Relaxed structures: ScAu2

In ScAu2, every Sc atom was replaced by Al, Zr or Lu. Each began in the structure of ScAu2, and the atoms and the lattice relaxed within its symmetry.

AlAu2 (I4/mmm), relaxed in PBE (GPAW):
{"group": "I4/mmm", "cell": {"a": 3.369, "c": 8.967}, "sites": [["Al", "2a", 0, 0, 0], ["Au", "4e", 0, 0, 0.3444]]}

LuAu2 (I4/mmm), held on the lattice of ScAu2, relaxed in PBEsol (our DFT code):
{"group": "I4/mmm", "cell": {"a": 3.508, "c": 8.693}, "sites": [["Au", "4e", 0, 0, 0.334], ["Lu", "2a", 0, 0, 0]]}

LuAu2 (I4/mmm), held on the lattice of ScAu2, relaxed in PBE (GPAW):
{"group": "I4/mmm", "cell": {"a": 3.568, "c": 8.846}, "sites": [["Au", "4e", 0, 0, 0.3345], ["Lu", "2a", 0, 0, 0]]}
